Relaxed structures: AlPb2VO6

One point defect at a time was put into AlPb2VO6: Pb-on-Al antisite; V vacancy. The perfect cell has 40 atoms. Its lattice was held, and the atoms relaxed.

A neutral Pb-on-Al antisite in AlPb2VO6 (Amm2), 40-atom cell, spin-polarized, relaxed in LDA (VASP):
{"group": "Fmm2", "cell": {"a": 10.858, "b": 15.055, "c": 10.957}, "sites": [["Al", "4a", 0, 0, 0.011], ["Al", "8d", 0.2498, 0, 0.2594], ["O", "8c", 0, 0.1255, 0.018], ["O", "8c", 0, 0.1384, 0.5303], ["O", "8d", 0.1243, 0, 0.1384], ["O", "8d", 0.1246, 0, 0.8907], ["O", "8d", 0.1284, 0, 0.6492], ["O", "8d", 0.1368, 0, 0.3812], ["O", "16e", 0.1217, 0.2487, 0.8895], ["O", "16e", 0.1284, 0.2441, 0.139], ["O", "16e", 0.2469, 0.1295, 0.7693], ["Pb", "4a", 0, 0, 0.5085], ["Pb", "8c", 0, 0.118, 0.7601], ["Pb", "8c", 0, 0.1196, 0.2421], ["Pb", "16e", 0.2403, 0.1193, 0.999], ["V", "8b", 0.25, 0.25, 0.2455], ["V", "8c", 0, 0.2473, 0.9958]]}

A neutral V vacancy in AlPb2VO6 (Amm2), 40-atom cell, relaxed in LDA (VASP):
39
Lattice="0 5.4288 5.4785 0 -5.4288 5.4785 7.5275 -5.4288 0" pbc="T T T"
Al 3.777 -2.747 0.105
O 3.829 -4.118 1.468
O 7.205 -3.418 1.846
O 4.096 -1.6 1.783
O 2.109 0.005 2.628
Pb 1.951 -2.705 2.744
Pb 5.361 -3.087 2.884
O 5.459 -5.323 3.072
O 3.572 -3.912 4.143
O 3.647 1.341 4.239
O 0.208 -1.612 4.286
O 3.635 -6.69 4.413
O 3.484 -1.276 4.497
O 0.033 -4.285 4.659
O 0.131 1.223 4.704
Pb 1.737 -0.092 4.773
O 5.647 -2.715 5.076
O 5.664 -8.095 5.421
Pb 5.628 -5.421 5.402
V 0.113 2.931 5.46
V 7.473 -8.28 5.609
Pb 5.423 -0.032 5.619
Pb 1.996 -5.377 5.652
Al 3.725 -2.75 5.663
O 1.882 2.783 5.809
O 1.818 -2.899 5.921
O 7.252 -1.392 6.706
O 4.069 -4.187 6.832
O 0.068 -0.977 6.75
O 3.834 -1.499 7.113
O 7.352 -3.88 7.34
V 0.002 0.031 8.127
Al 3.967 -5.382 8.245
Pb 1.945 -2.835 8.249
Pb 5.727 -2.323 8.348
Al 3.612 -0.057 8.346
O 1.784 0.098 8.357
O 5.77 -5.583 8.609
O 0.213 -1.502 9.569
